Crystal record: Na3Ag2F4Br (Cm)

Na3Ag2F4Br was derived from Ag5F4Br (I4/m) by replacing 60% of the Ag by Na in an ordered pattern.

How was it computed?
We optimised the atoms and lattice with plane-wave r2SCAN in our DFT code, keeping the symmetry. For comparison we relaxed it with the hybrid HSE06 (our DFT code).

Computing times, on virtual CPUs of a shared AMD EPYC server
Method | k-points | One run
r2SCAN (our DFT code) | 8×8×8 | 4 min on 1 CPU
TASK (VASP) | 8×8×8 | not given
r2SCAN+D3(BJ) (our DFT code) | 8×8×8 | 90 s on 1 CPU
HSE06 (our DFT code) | 3×3×3 | 71 s on 1 CPU
One run is the wall time to compute the 10-atom cell from scratch, at fixed geometry with those k-points, plus any analysis of its bands, orbitals and charges, which differs between methods. Semilocal runs correct the energies, forces and stresses of HSE06 (our DFT code) for a coarse k-mesh, and a single run's time leaves them out.

A machine-learned potential finds that this structure, once disturbed, distorts and gains at least 19 meV per atom. The formation energy's elemental references include the Br2 molecule. The HSE06 k-mesh is coarse, which can put its gap about 0.05 eV off.

What does the calculation predict?
Property | Method and value
Band gap (eV) | r2SCAN gives 2.08, HSE06 gives 3.32
Formation energy (eV/atom) | r2SCAN gives −1.969, HSE06 gives −1.873
Volume per atom (Å³) | r2SCAN gives 16.01, HSE06 gives 16.74
Harmonic-mean electron mass (m_e) | r2SCAN gives 0.475, HSE06 gives 0.477

In r2SCAN the gap is indirect; the valence edge is mainly Ag d and F p. Local-orbital LDA in the program CP2K has no result, as its relaxation didn't settle in 14 steps. The machine-learned potential PET-MAD-S 1.6 has no result, as it relaxes the crystal to another structure.

What is known of its stability?
At 0 K, r2SCAN finds it unstable, with imaginary vibration at the zone centre (down to 82i cm⁻¹).

Where are the atoms?
The crystal is monoclinic, Cm (No. 8), with a = 10.932 Å, b = 5.200 Å, c = 7.774 Å, β = 133.6°. Its sites are F 2a (0.7002, 0, 0.608), 2a (0.3350, 0, 0.471), 2a (0.0946, 0, 0.784), 2a (0.8994, 0, 0.171); Br 2a (0.5075, 0, 0.035); Na 2a (0.9697, 0, 0.941), 2a (0.6241, 0, 0.804), 2a (0.1649, 0, 0.538); Ag 2a (0.3793, 0, 0.227), 2a (0.8252, 0, 0.421).